V7TlO12 (C2/m)

The starting structure is that of BiMn7O12 (C2/m), with Mn replaced by V, and Bi replaced by Tl.

Method
VASP relaxed the atoms and the lattice in PBE+U, with PBE PAW potentials (O, V_pv, Tl_d), a 520 eV cutoff, Gaussian smearing of 0.05 eV, U = 3.25 eV on V d and 4×4×4 k-points along the computed cell's own vectors. r2SCAN was run once at that geometry, with no U, from the same starting spins. The spins are collinear and spin–orbit coupling is left out, so no moment has an orbital part. An atom's moment is the part within a sphere round it, so the atoms' moments needn't add up to the cell's. In a test, such moments on V to Ni lay typically 0.2 to 0.4 μB from measured ordered moments. In a test, a search of spin orders like the one below ended with antiparallel spins for three in four known antiferromagnets, and with parallel ones for seven in eight ferromagnets.

Computing times, on virtual CPUs of a shared Intel Xeon server
Method | k-points | Work | Runs | Total CPU time
PBE+U (VASP) | 4×4×4 | 1 cell of 20 atoms, relaxed | 5 | 9.4 h
r2SCAN (VASP) | 4×4×4 | 1 cell of 20 atoms, fixed geometry | 1 | 73 min
A total includes any relaxation, mostly from another method's geometry, and further runs for band edges, spin states, other properties or references, whose cells and meshes can differ.

A machine-learned potential finds that the relaxed structure, once disturbed, distorts and gains about 25 meV per atom or more. The PBE+U formation energy is against the pure elements, each relaxed by the same method but with no U on V. It includes the fitted corrections of Wang et al. (2021) that the Materials Project uses: −0.687 eV for each O and −1.700 eV for each V. In a test on known compounds, such values lay typically 0.05 eV per atom from measured enthalpies, and over 0.18 in one case of ten. It doesn't show whether the crystal is stable against other compounds.

Structure
The crystal is monoclinic, C2/m (No. 12), with a = 10.495 Å, b = 7.636 Å, c = 7.576 Å, β = 133.6°. These and the sites are of the conventional cell, and the computed one has 20 atoms.

Element | Site | Position | Spin moment in PBE+U (μB) | Spin moment in r2SCAN (μB)
O | 8j | 0.0014, 0.1885, 0.6838 | −0.04 | −0.06
O | 4i | 0.2999, 0, 0.4729 | −0.03 | −0.05
O | 4i | 0.3403, 0, 0.1271 | −0.04 | −0.06
O | 8j | 0.1879, 0.3166, 0.2061 | −0.06 | −0.07
V | 2d | 0, 1/2, 1/2 | 1.96 | 1.96
V | 2c | 0, 0, 1/2 | 1.96 | 1.95
V | 2b | 0, 1/2, 0 | 1.95 | 1.95
V | 4f | 1/4, 1/4, 1/2 | 1.14 | 1.27
V | 4e | 1/4, 1/4, 0 | 1.90 | 1.78
Tl | 2a | 0, 0, 0 | −0.02 | −0.03

Results
Property | Method and value
Net spin moment of the 20-atom cell | PBE+U gives 12.00 μB, r2SCAN gives 12.00 μB
Formation energy | PBE+U gives −2.264 eV/atom
Volume | PBE+U gives 10.99 Å³ per atom

In PBE+U the state given has parallel spins, and a gap at the computed k-points. Its spins started with sizes of 3 μB on V. The crystal was first relaxed from a start with parallel spins, and two other patterns of signs were then tried at that geometry. The first state is the one given. The nearest other had antiparallel spins that cancel, and lay 36 meV per atom of V above it. An order that wasn't tried may lie lower. The relaxation kept the symmetry of the atoms and their starting spins. Any distortions of under 0.02 Å were then averaged out.